Relaxed structures: Mn3AgN

In Mn3AgN, every Ag atom was replaced by Ni, Cu, Pd or Sn. Each began in the structure of Mn3AgN, and the atoms and the lattice relaxed within its symmetry.

Mn3NiN (P-4m2), spin-polarized, unstable to distortion according to a learned potential, relaxed in PBE (GPAW):
{"group": "P-4m2", "cell": {"a": 3.834, "c": 7.614}, "sites": [["Mn", "1b", 0.5, 0.5, 0], ["Mn", "1c", 0.5, 0.5, 0.5], ["Mn", "2g", 0, 0.5, 0.2668], ["Mn", "2g", 0, 0.5, 0.7667], ["N", "2f", 0.5, 0.5, 0.25], ["Ni", "1a", 0, 0, 0], ["Ni", "1d", 0, 0, 0.5]]}

Mn3CuN (P-4m2), spin-polarized, relaxed in PBE (GPAW):
{"group": "P-4m2", "cell": {"a": 3.877, "c": 7.571}, "sites": [["Cu", "1a", 0, 0, 0], ["Cu", "1d", 0, 0, 0.5], ["Mn", "1b", 0.5, 0.5, 0], ["Mn", "1c", 0.5, 0.5, 0.5], ["Mn", "2g", 0, 0.5, 0.2635], ["Mn", "2g", 0, 0.5, 0.7637], ["N", "2f", 0.5, 0.5, 0.25]]}

Mn3PdN (P-4m2), spin-polarized, relaxed in PBE (GPAW):
{"group": "P-4m2", "cell": {"a": 3.95, "c": 3.891}, "sites": [["Mn", "1b", 0.5, 0.5, 0], ["Mn", "2g", 0, 0.5, 0.474], ["N", "1c", 0.5, 0.5, 0.5], ["Pd", "1a", 0, 0, 0]]}

Mn3SnN (P-4m2), spin-polarized, relaxed in PBE (GPAW):
{"group": "P-4m2", "cell": {"a": 3.962, "c": 3.892}, "sites": [["Mn", "1b", 0.5, 0.5, 0], ["Mn", "2g", 0, 0.5, 0.5069], ["N", "1c", 0.5, 0.5, 0.5], ["Sn", "1a", 0, 0, 0]]}

Mn3PdN (P-4m2), held on the lattice of Mn3AgN, spin-polarized, relaxed in PBE (GPAW):
{"group": "P-4m2", "cell": {"a": 4.009, "c": 3.884}, "sites": [["Mn", "1b", 0.5, 0.5, 0], ["Mn", "2g", 0, 0.5, 0.4759], ["N", "1c", 0.5, 0.5, 0.5], ["Pd", "1a", 0, 0, 0]]}
